Relaxed structures: Cr2VNb2N5

The V and Nb atoms of Cr2VNb2N5 were arranged in different patterns on the sites that they share. All patterns used one cell of 20 atoms with 6 of these sites, and the atoms and the lattice relaxed.

Cr2VNb2N5 (P-1), C2/m order, spin-polarized, relaxed in r2SCAN:
{"group": "P-1", "cell": {"a": 3.019, "b": 5.201, "c": 6.794, "alpha": 74.89, "beta": 77.21, "gamma": 73.15}, "sites": [["Cr", "2i", 0.1014, 0.7002, 0.0973], ["N", "1d", 0.5, 0, 0], ["N", "2i", 0.0829, 0.2222, 0.6125], ["N", "2i", 0.3017, 0.5855, 0.8112], ["Nb", "2i", 0.2952, 0.0973, 0.3113], ["V", "1h", 0.5, 0.5, 0.5]]}

Cr2VNb2N5 (P-1), C2/m order, spin-polarized, relaxed in PBEsol:
{"group": "P-1", "cell": {"a": 2.991, "b": 5.105, "c": 6.686, "alpha": 96.62, "beta": 102.92, "gamma": 107.04}, "sites": [["Cr", "2i", 0.1989, 0.3, 0.0978], ["N", "1d", 0.5, 0, 0], ["N", "2i", 0.1205, 0.4293, 0.8119], ["N", "2i", 0.3041, 0.2153, 0.3929], ["Nb", "2i", 0.4075, 0.1081, 0.7067], ["V", "1g", 0, 0.5, 0.5]]}

Cr2VNb2N5 (P-1), P-1 order, spin-polarized, unstable to distortion according to a learned potential, relaxed in PBEsol (doubtful):
{"group": "P-1", "cell": {"a": 5.172, "b": 6.008, "c": 6.6, "alpha": 103.29, "beta": 97.87, "gamma": 106.86}, "sites": [["Cr", "2i", 0.2923, 0.8419, 0.0933], ["Cr", "2i", 0.3069, 0.3564, 0.1066], ["N", "1a", 0, 0, 0], ["N", "1c", 0, 0.5, 0], ["N", "2i", 0.1742, 0.4056, 0.4], ["N", "2i", 0.1905, 0.8828, 0.3854], ["N", "2i", 0.4177, 0.3105, 0.8199], ["N", "2i", 0.4241, 0.8094, 0.8176], ["Nb", "2i", 0.1021, 0.9513, 0.7069], ["Nb", "2i", 0.4998, 0.7406, 0.5013], ["V", "2i", 0.1331, 0.4679, 0.7268]]}

Cr2VNb2N5 (P1), Cm order, spin-polarized, relaxed in r2SCAN:
20
Lattice="-5.0327 1.5137 -0.0247 -0.0006 6.0526 -0.0011 -1.4047 -1.5118 -6.4208" pbc="T T T"
Cr -2.799 1.515 -5.801
Cr -2.799 4.541 -5.801
N -4.136 0.002 -5.192
N -4.137 3.029 -5.192
V -5.56 1.514 -4.412
V -5.56 4.54 -4.413
N -1.805 1.514 -4.036
N -1.806 4.541 -4.037
Nb -3.14 0.002 -3.251
Nb -3.14 3.029 -3.252
N -4.527 1.514 -2.55
N -4.527 4.54 -2.551
Nb -0.956 1.512 -1.975
Nb -0.956 4.539 -1.976
N -2.367 3.026 -1.188
N -2.367 6.052 -1.188
Cr -3.679 1.514 -0.598
Cr -3.679 4.54 -0.599
N -0.001 1.513 -0.004
N -0.001 4.54 -0.004

Cr2VNb2N5 (P1), Cm order, spin-polarized, relaxed in PBEsol:
20
Lattice="-4.9786 1.4935 -0.0543 0.0009 5.9766 0.0005 -1.429 -1.4948 -6.2909" pbc="T T T"
N -1.433 0 -6.23
N -1.432 2.988 -6.23
Cr -2.803 1.492 -5.656
Cr -2.802 4.481 -5.656
N -4.149 -0.001 -5.168
N -4.148 2.987 -5.168
V -5.456 1.493 -4.407
V -5.456 4.481 -4.407
N -1.773 1.494 -3.919
N -1.772 4.482 -3.919
Nb -3.193 -0.001 -3.265
Nb -3.193 2.988 -3.265
N -4.515 1.494 -2.519
N -4.515 4.482 -2.519
Nb -0.934 1.494 -1.864
Nb -0.934 4.482 -1.863
N -2.367 2.988 -1.186
N -2.366 5.977 -1.186
Cr -3.638 1.494 -0.629
Cr -3.638 4.482 -0.629
